Crystal record: Fe3Co3Ga2 (Pmmm)

The starting structure is a calculated one from the Alexandria database (agm005574223).

How was it computed?
We optimised the atoms and lattice with plane-wave r2SCAN in our DFT code, keeping the symmetry. For comparison we relaxed it with PBEsol (our DFT code) and the machine-learned potential MACE-MPA-0.

Computing times, on virtual CPUs of a shared AMD EPYC server
Method | k-points | One run
r2SCAN (our DFT code) | 10×10×7 | 96 s on 4 CPUs
r2SCAN (VASP) | 10×10×7 | not given
PBEsol (our DFT code) | 10×10×7 | 2.1 min on 1 CPU
r2SCAN (our DFT code, second run) | 10×10×7 | 69 s on 2 CPUs
r2SCAN-L (VASP) | 10×10×7 | not given
HSE12 (our DFT code) | 10×10×7 | 86 s on 16 CPUs
HSE06 (our DFT code) | 10×10×7 | 80 s on 16 CPUs
MACE-MPA-0 | n/a | under 1 s on 1 CPU
PBEsol+DMFT (w2dynamics) | 10×10×6 | not given
One run is the wall time to compute the 8-atom cell from scratch, at fixed geometry with those k-points, plus any analysis of its bands, orbitals and charges, which differs between methods. DMFT's k-points and times are for primitive cells, which can have fewer atoms, and one run covers its bands and all the iterations of its loop.

r2SCAN tends to overstate a metal's moments. The density of states is a broadened average over interpolated bands, and can be 20% or more from the value at the Fermi level itself. Bulk Fe3Co3Ga2 was computed with parallel spins. At its relaxed geometry under PBEsol, one antiparallel start ends about 40 meV per magnetic atom higher, and no other order was tried. That test may not hold for r2SCAN, which finds much larger moments.

Where are the atoms?
The crystal is orthorhombic (Pmmm). Its primitive cell in extended XYZ format, in Å:
8
Lattice="3.9537 0 0 0 3.9981 0 0 0 5.945" pbc="T T T"
Fe 0 0 0
Fe 1.977 0 1.504
Fe 1.977 0 4.441
Co 0 0 2.972
Co 1.977 1.999 0
Co 1.977 1.999 2.972
Ga 0 1.999 1.532
Ga 0 1.999 4.413

What does the calculation predict?
Property | r2SCAN | PBEsol | MACE-MPA-0
Formation energy (eV/atom) | −0.171 | −0.160 | −0.149
Bulk modulus (GPa) | n/a | 196 | 184
Density of states within 0.4 eV of E_F (states/eV per atom) | 0.51 | 0.77 | n/a
Shear modulus (GPa) | n/a | 77 | 81

The hybrid HSE12 in our DFT code disagrees on the density of states within 0.4 eV of E_F, giving 0.24 states/eV per atom. The hybrid HSE06 in our DFT code disagrees on the density of states within 0.4 eV of E_F, giving 0.26 states/eV per atom.

What is known of its stability?
At 0 K, PBEsol finds no imaginary vibration at the zone centre.